Relaxed structures: Rb2PbTe2

In Rb2PbTe2, every Te atom was replaced by S or Se. Each began in the structure of Rb2PbTe2, and the atoms and the lattice relaxed within its symmetry.

Rb2PbS2 (Ibam), unstable to distortion according to a learned potential, relaxed in PBEsol (VASP):
{"group": "Ibam", "cell": {"a": 7.785, "b": 12.984, "c": 6.959}, "sites": [["Pb", "4a", 0, 0, 0.25], ["Rb", "8j", 0.1415, 0.3544, 0.5], ["S", "8j", 0.2241, 0.1089, 0.5]]}

Rb2PbS2 (Ibam), unstable to distortion according to a learned potential, relaxed in r2SCAN (VASP):
{"group": "Ibam", "cell": {"a": 7.821, "b": 13.192, "c": 7.051}, "sites": [["Pb", "4a", 0, 0, 0.25], ["Rb", "8j", 0.1431, 0.3543, 0.5], ["S", "8j", 0.2224, 0.109, 0.5]]}

Rb2PbSe2 (Ibam), unstable to distortion according to a learned potential, relaxed in PBEsol (VASP):
{"group": "Ibam", "cell": {"a": 8.008, "b": 13.553, "c": 7.139}, "sites": [["Pb", "4a", 0, 0, 0.25], ["Rb", "8j", 0.1483, 0.356, 0.5], ["Se", "8j", 0.2252, 0.1107, 0.5]]}

Rb2PbSe2 (Ibam), unstable to distortion according to a learned potential, relaxed in r2SCAN (VASP):
{"group": "Ibam", "cell": {"a": 8.025, "b": 13.779, "c": 7.243}, "sites": [["Pb", "4a", 0, 0, 0.25], ["Rb", "8j", 0.1506, 0.3558, 0.5], ["Se", "8j", 0.2234, 0.1108, 0.5]]}

Rb2PbSe2 (Ibam), held on the lattice of Rb2PbTe2, relaxed in HSE06 (VASP):
{"group": "Ibam", "cell": {"a": 8.484, "b": 14.707, "c": 7.662}, "sites": [["Pb", "4a", 0, 0, 0.25], ["Rb", "8j", 0.1474, 0.3555, 0.5], ["Se", "8j", 0.2102, 0.1025, 0.5]]}

Rb2PbSe2 (Ibam), held on the lattice of Rb2PbTe2, relaxed in PBEsol (VASP):
{"group": "Ibam", "cell": {"a": 8.273, "b": 14.597, "c": 7.529}, "sites": [["Pb", "4a", 0, 0, 0.25], ["Rb", "8j", 0.1521, 0.3559, 0.5], ["Se", "8j", 0.2132, 0.1045, 0.5]]}

Rb2PbSe2 (Ibam), held on the lattice of Rb2PbTe2, relaxed in r2SCAN (VASP):
{"group": "Ibam", "cell": {"a": 8.26, "b": 14.911, "c": 7.667}, "sites": [["Pb", "4a", 0, 0, 0.25], ["Rb", "8j", 0.1547, 0.3553, 0.5], ["Se", "8j", 0.2107, 0.1048, 0.5]]}
